Crystal record: Mn5In (Cmmm)

This crystal was derived from Ti5In (Cmmm) by replacing Ti by Mn.

How was it computed?
VASP relaxed the cell in PBEsol, with PBE PAW potentials (Mn_pv, In_d), a 500 eV cutoff, Gaussian smearing of 0.1 eV. A copy was also relaxed with the machine-learned potential MACE-MPA-0 and r2SCAN (VASP).

Computing times, on virtual CPUs of a shared Intel Xeon server
Method | k-points | One run
PBEsol (VASP) | 9×9×9 | not given
r2SCAN+SOC (VASP) | 9×9×9 | not given
r2SCAN (VASP) | 9×9×9 | not given
MACE-MPA-0 | n/a | under 1 s on 1 CPU
PBEsol+DMFT (w2dynamics) | 10×10×10 | 14 min on 8 CPUs
One run is the wall time to compute the 6-atom cell from scratch, at fixed geometry with those k-points, plus any analysis of its bands, orbitals and charges, which differs between methods. DMFT's k-points and times are for primitive cells, which can have fewer atoms, and one run covers its bands and all the iterations of its loop.

The formation energy's elemental references include antiferromagnetic fcc Mn. The density of states is a broadened average over interpolated bands, and can be 20% or more from the value at the Fermi level itself. Bulk Mn5In was computed with parallel spins. At its relaxed geometry under PBEsol, one antiparallel start ends within 15 meV per magnetic atom, so the true order is left open.

Where are the atoms?
The crystal is orthorhombic (Cmmm). Its primitive cell in extended XYZ format, in Å:
6
Lattice="-5.0331 1.9192 0 5.0331 1.9192 0 0 0 -3.8258" pbc="T T T"
Mn 0 0 0
Mn -1.891 1.919 0
Mn 1.891 1.919 0
Mn -3.132 1.919 -1.913
Mn 3.132 1.919 -1.913
In 0 1.919 -1.913

What does the calculation predict?
Property | PBEsol | MACE-MPA-0 | r2SCAN
Formation energy (eV/atom) | 0.136 | 0.133 | n/a
Spin moment per atom (μB) | 0.54 | n/a | 3.12
Volume per atom (Å³) | 12.32 | 13.12 | n/a
Bulk modulus (GPa) | n/a | 127 | n/a
Density of states at E_F (states/eV per atom) | 1.01 | n/a | 0.51

It has no band gap in PBEsol, and the states at the Fermi level are mainly Mn d. Dynamical mean-field theory (PBEsol+DMFT in w2dynamics; U = 6 eV and J = 0.76 eV on Mn d) describes the paramagnet at 600 K. Such results depend on U and J. The paramagnet is a metal whose carriers scatter off the localised d electrons of Mn, so no mass enhancement is given. It has unscreened d moments of up to 3.2 μB.

What is known of its stability?
At 0 K, MACE-MPA-0 finds no imaginary vibration in a supercell of 48 atoms. In PBEsol it is unstable against its elements.